Relaxed structures: Mg2Al3GaO8

One point defect at a time was put into Mg2Al3GaO8: O vacancy (site 6 of 6); Al vacancy (4-fold site). The perfect cell has 56 atoms. Its lattice was held, and the atoms relaxed.

Mg2Al3GaO8 (Cm), relaxed in HSE06:
{"group": "Cm", "cell": {"a": 9.977, "b": 5.728, "c": 5.753, "beta": 125.14}, "sites": [["Al", "2a", 0.3809, 0, 0.1398], ["Al", "4b", 0.2531, 0.2574, 0.5033], ["Ga", "2a", 0.4973, 0.5, 0.5032], ["Mg", "2a", 0.1214, 0.5, 0.8643], ["Mg", "2a", 0.4987, 0.5, 0.9961], ["O", "2a", 0.2505, 0, 0.7401], ["O", "2a", 0.2516, 0, 0.2705], ["O", "2a", 0.2531, 0.5, 0.7192], ["O", "2a", 0.2549, 0.5, 0.2781], ["O", "4b", 0.013, 0.245, 0.2694], ["O", "4b", 0.4797, 0.2654, 0.7216]]}

A neutral O vacancy (site 6 of 6) in Mg2Al3GaO8 (Cm), 56-atom cell, relaxed in HSE06:
55
Lattice="5.7378 3.3011 -4.6996 0.0101 -6.6196 -4.6996 -8.6403 4.9885 -0.0148" pbc="T T T"
Mg 5.72 -3.303 -9.383
Mg -0.011 0.007 -8.771
O 0.027 -1.779 -8.093
O 2.814 -1.625 -8.133
O -4.188 0.87 -8.096
O -1.572 0.907 -8.097
O 1.555 0.866 -8.093
O -2.847 3.192 -8.096
Al 1.404 -2.489 -7.077
Al 2.857 0.028 -7.077
Al -2.879 0.061 -7.074
Ga -4.304 2.485 -7.07
Al -1.493 2.463 -7.074
O 0.058 -3.329 -6.024
O 2.831 -3.257 -5.957
O -4.28 -0.834 -5.978
O -1.519 -0.81 -5.967
O 1.465 -0.846 -5.962
O 4.236 -0.823 -5.957
O -2.849 1.645 -6.01
O 2.912 1.614 -6.024
O -0.058 1.721 -5.967
O -1.418 4.124 -5.978
Al -5.768 0.028 -5.363
Al -0.024 0.014 -5.365
Al -2.908 4.981 -5.363
Mg -2.892 -1.652 -4.694
Mg -5.773 3.333 -4.693
Mg -0.015 3.331 -4.694
Mg 0.006 -3.328 -4.082
Mg -2.884 1.665 -4.06
Mg 2.885 1.659 -4.082
O -5.792 0.037 -3.489
O -0.042 0.024 -3.469
O -2.928 4.998 -3.489
O -1.555 -2.437 -3.407
O -2.808 -0.122 -3.383
O -7.073 2.527 -3.402
O -1.298 2.493 -3.383
O -4.446 2.567 -3.396
O 1.333 2.565 -3.407
O -5.725 4.862 -3.402
Al -1.466 -0.91 -2.405
Ga -4.277 -0.825 -2.359
Al -5.755 1.719 -2.375
Al 0.055 1.725 -2.405
Ga -7.168 4.139 -2.376
Al -4.366 4.124 -2.375
Ga -1.424 4.116 -2.359
O -0.054 -1.588 -1.267
O 1.348 0.841 -1.267
O -4.398 0.852 -1.282
O -5.732 3.309 -1.318
O -2.937 3.383 -1.282
Al -2.815 1.625 -0.681

A neutral O vacancy (site 6 of 6) in Mg2Al3GaO8 (Cm), 56-atom cell, relaxed in PBEsol:
55
Lattice="5.7491 3.3128 -4.7129 0.0056 -6.6352 -4.7129 -8.6592 4.9994 -0.0221" pbc="T T T"
Mg 5.728 -3.307 -9.411
Mg -0.018 0.01 -8.802
O 2.815 -1.625 -8.159
O 0.022 -1.78 -8.12
O -4.205 0.873 -8.129
O -1.58 0.912 -8.128
O 1.552 0.871 -8.12
O -2.858 3.205 -8.129
Al 1.404 -2.494 -7.098
Al 2.861 0.031 -7.098
Al -2.89 0.061 -7.1
Ga -4.318 2.493 -7.098
Al -1.498 2.473 -7.1
O 0.053 -3.337 -6.04
O 2.829 -3.261 -5.973
O -4.29 -0.837 -6
O -1.53 -0.809 -5.986
O 1.468 -0.848 -5.98
O 4.239 -0.82 -5.973
O 2.916 1.623 -6.04
O -2.859 1.651 -6.033
O -0.065 1.73 -5.986
O -1.421 4.134 -6
Al -5.783 0.028 -5.385
Al -0.026 0.015 -5.384
Al -2.916 4.994 -5.385
Mg -2.901 -1.655 -4.71
Mg -5.789 3.342 -4.714
Mg -0.018 3.34 -4.71
Mg 0 -3.333 -4.095
Mg -2.896 1.672 -4.081
Mg 2.886 1.666 -4.095
O -5.81 0.038 -3.503
O -0.045 0.026 -3.48
O -2.938 5.012 -3.503
O -1.561 -2.44 -3.419
O -2.816 -0.117 -3.396
O -7.092 2.531 -3.42
O -1.307 2.497 -3.396
O -4.458 2.574 -3.414
O 1.333 2.572 -3.419
O -5.738 4.877 -3.42
Al -1.468 -0.907 -2.412
Ga -4.288 -0.827 -2.369
Al -5.768 1.72 -2.388
Al 0.052 1.725 -2.412
Ga -7.184 4.148 -2.389
Al -4.374 4.135 -2.388
Ga -1.428 4.127 -2.369
O -0.056 -1.59 -1.268
O 1.349 0.844 -1.268
O -4.409 0.855 -1.287
O -5.744 3.316 -1.326
O -2.945 3.391 -1.287
Al -2.812 1.623 -0.69

A neutral O vacancy (site 6 of 6) in Mg2Al3GaO8 (Cm), 56-atom cell, relaxed in r2SCAN:
55
Lattice="5.7359 3.3045 -4.7031 0.0062 -6.6197 -4.7031 -8.6359 4.986 -0.0185" pbc="T T T"
Mg 5.714 -3.299 -9.392
Mg -0.015 0.009 -8.783
O 0.025 -1.777 -8.103
O 2.811 -1.623 -8.141
O -4.191 0.869 -8.108
O -1.573 0.908 -8.108
O 1.551 0.867 -8.103
O -2.848 3.195 -8.108
Al 1.401 -2.488 -7.082
Al 2.856 0.031 -7.082
Al -2.881 0.06 -7.082
Ga -4.304 2.485 -7.079
Al -1.492 2.465 -7.082
O 0.054 -3.328 -6.029
O 2.826 -3.256 -5.96
O -4.279 -0.836 -5.984
O -1.521 -0.809 -5.973
O 1.465 -0.846 -5.967
O 4.233 -0.82 -5.96
O -2.849 1.645 -6.019
O 2.909 1.617 -6.029
O -0.06 1.722 -5.973
O -1.416 4.124 -5.984
Al -5.767 0.026 -5.368
Al -0.024 0.014 -5.369
Al -2.906 4.981 -5.368
Mg -2.892 -1.652 -4.7
Mg -5.771 3.332 -4.7
Mg -0.015 3.331 -4.7
Mg 0.003 -3.326 -4.088
Mg -2.885 1.666 -4.07
Mg 2.881 1.661 -4.088
O -5.792 0.036 -3.492
O -0.042 0.024 -3.473
O -2.927 4.998 -3.492
O -1.555 -2.435 -3.41
O -2.81 -0.12 -3.39
O -7.072 2.524 -3.41
O -1.301 2.494 -3.39
O -4.444 2.566 -3.402
O 1.331 2.565 -3.41
O -5.722 4.862 -3.41
Al -1.465 -0.905 -2.405
Ga -4.278 -0.826 -2.363
Al -5.753 1.716 -2.38
Al 0.051 1.721 -2.405
Ga -7.166 4.137 -2.381
Al -4.362 4.124 -2.38
Ga -1.424 4.118 -2.363
O -0.054 -1.589 -1.266
O 1.349 0.842 -1.266
O -4.396 0.851 -1.282
O -5.729 3.308 -1.323
O -2.935 3.381 -1.282
Al -2.814 1.625 -0.679

A neutral Al vacancy (4-fold site) in Mg2Al3GaO8 (Cm), 56-atom cell, spin-polarized, relaxed in HSE06:
55
Lattice="5.7378 3.3011 -4.6996 0.0101 -6.6196 -4.6996 -8.6403 4.9885 -0.0148" pbc="T T T"
Mg -2.824 1.63 -9.331
Mg 0.029 -0.017 -8.815
O 0.06 -1.78 -8.11
O 1.571 0.838 -8.11
O -4.162 0.86 -8.092
O -1.521 0.878 -8.06
O -2.826 3.175 -8.092
O 2.847 -1.644 -7.878
Ga -1.358 -2.454 -7.094
Al 1.449 -2.485 -7.062
Ga 4.32 -2.494 -7.064
Al 2.877 -0.012 -7.062
Al -2.874 0.064 -7.059
Ga 1.446 2.404 -7.094
Al -1.492 2.457 -7.059
O 0.048 -3.329 -6.034
O -4.276 -0.842 -5.979
O -1.53 -0.811 -5.953
O -2.843 1.641 -5.998
O 2.907 1.623 -6.034
O -0.062 1.731 -5.953
O -1.408 4.124 -5.979
O 2.835 -3.301 -5.887
O 1.439 -0.831 -5.92
O 4.277 -0.805 -5.887
Al -5.778 0.008 -5.35
Al -0.019 0.011 -5.352
Al -2.896 5 -5.35
Mg 2.857 -1.65 -4.705
Mg -2.878 -1.61 -4.64
Mg -0.045 3.298 -4.64
Mg -0.036 -3.357 -4.101
Mg 2.889 1.709 -4.101
Mg -2.905 1.677 -4.043
O -5.819 0.004 -3.503
O -0.021 0.012 -3.516
O -2.913 5.037 -3.503
O -1.553 -2.428 -3.399
O -2.827 -0.101 -3.352
O -7.108 2.533 -3.441
O -1.327 2.499 -3.352
O -4.457 2.573 -3.361
O 1.326 2.559 -3.399
O -5.748 4.889 -3.441
Al -1.462 -0.915 -2.401
Ga 1.444 -0.834 -2.409
Al -5.837 1.743 -2.433
Al 0.061 1.724 -2.401
Al -4.428 4.183 -2.433
O -1.142 0.659 -1.387
O -4.63 0.754 -1.391
O -5.756 3.323 -1.357
O -2.968 3.633 -1.391
O -0.027 -1.589 -1.275
O 1.363 0.818 -1.275

A neutral Al vacancy (4-fold site) in Mg2Al3GaO8 (Cm), 56-atom cell, spin-polarized, relaxed in PBEsol:
55
Lattice="5.7491 3.3128 -4.7129 0.0056 -6.6352 -4.7129 -8.6592 4.9994 -0.0221" pbc="T T T"
Mg -2.879 1.662 -9.414
Mg 0.014 -0.008 -8.835
O 0.033 -1.78 -8.11
O -4.188 0.878 -8.118
O -1.552 0.896 -8.112
O 1.558 0.862 -8.11
O -2.854 3.188 -8.118
O 2.832 -1.635 -7.871
Al 1.41 -2.503 -7.059
Al 2.873 0.031 -7.059
Al -2.883 0.058 -7.089
Ga -4.326 2.498 -7.075
Al -1.492 2.468 -7.089
O 0.042 -3.343 -6.041
O -4.292 -0.808 -6.007
O -1.537 -0.785 -5.985
O 2.916 1.635 -6.041
O -2.862 1.652 -6.017
O -0.089 1.724 -5.985
O -1.446 4.121 -6.007
O 2.825 -3.285 -5.904
O 1.444 -0.834 -5.929
O 4.257 -0.804 -5.904
Al -5.789 0.011 -5.376
Al -0.032 0.019 -5.377
Al -2.904 5.008 -5.376
Mg -2.89 -1.674 -4.701
Mg 2.849 -1.645 -4.702
Mg 0.005 3.34 -4.701
Mg -0.044 -3.356 -4.107
Mg 2.884 1.715 -4.107
Mg -2.902 1.675 -4.041
O -5.864 0.003 -3.537
O 0.008 -0.005 -3.546
O -2.935 5.077 -3.537
O -1.559 -2.431 -3.392
O -2.821 -0.129 -3.418
O -7.109 2.518 -3.441
O -1.299 2.507 -3.418
O -4.475 2.583 -3.416
O 1.326 2.566 -3.392
O -5.736 4.898 -3.441
Al -1.456 -0.878 -2.397
Ga -4.291 -0.836 -2.377
Ga 1.463 -0.845 -2.399
Al -5.808 1.712 -2.411
Al 0.032 1.7 -2.397
Ga -1.421 4.134 -2.377
Al -4.386 4.174 -2.411
O -1.153 0.666 -1.429
O -4.599 0.762 -1.42
O -5.755 3.323 -1.358
O -2.96 3.602 -1.42
O -0.013 -1.613 -1.285
O 1.391 0.818 -1.285

A neutral Al vacancy (4-fold site) in Mg2Al3GaO8 (Cm), 56-atom cell, spin-polarized, relaxed in r2SCAN:
55
Lattice="5.7359 3.3045 -4.7031 0.0062 -6.6197 -4.7031 -8.6359 4.986 -0.0185" pbc="T T T"
Mg -2.847 1.644 -9.361
Mg 0.024 -0.014 -8.818
O 0.043 -1.778 -8.106
O -4.17 0.865 -8.101
O -1.533 0.885 -8.079
O 1.561 0.852 -8.106
O -2.835 3.179 -8.101
O 2.835 -1.637 -7.879
Al 1.427 -2.49 -7.061
Al 2.87 0.009 -7.061
Al -2.875 0.061 -7.071
Ga -4.318 2.493 -7.077
Al -1.49 2.459 -7.071
O 0.044 -3.333 -6.036
O -4.28 -0.824 -5.987
O -1.533 -0.799 -5.964
O -2.847 1.644 -6.006
O 2.908 1.628 -6.036
O -0.074 1.727 -5.964
O -1.426 4.119 -5.987
O 2.828 -3.289 -5.892
O 1.441 -0.832 -5.923
O 4.262 -0.805 -5.892
Al -5.778 0.011 -5.355
Al -0.022 0.013 -5.359
Al -2.898 4.999 -5.355
Mg -2.881 -1.642 -4.664
Mg 2.849 -1.645 -4.7
Mg -0.018 3.316 -4.664
Mg -0.039 -3.352 -4.104
Mg 2.884 1.71 -4.104
Mg -2.896 1.672 -4.046
O -5.832 0.003 -3.514
O -0.005 0.003 -3.527
O -2.919 5.05 -3.514
O -1.553 -2.428 -3.395
O -2.819 -0.112 -3.382
O -7.095 2.521 -3.438
O -1.312 2.497 -3.382
O -4.453 2.571 -3.376
O 1.326 2.559 -3.395
O -5.731 4.884 -3.438
Ga -4.285 -0.866 -2.386
Al -1.458 -0.899 -2.402
Ga 1.451 -0.838 -2.404
Al -5.817 1.724 -2.414
Al 0.049 1.712 -2.402
Ga -1.392 4.144 -2.386
Al -4.401 4.176 -2.414
O -1.147 0.662 -1.407
O -4.61 0.754 -1.404
O -5.747 3.318 -1.354
O -2.958 3.615 -1.404
O -0.023 -1.596 -1.277
O 1.371 0.818 -1.277
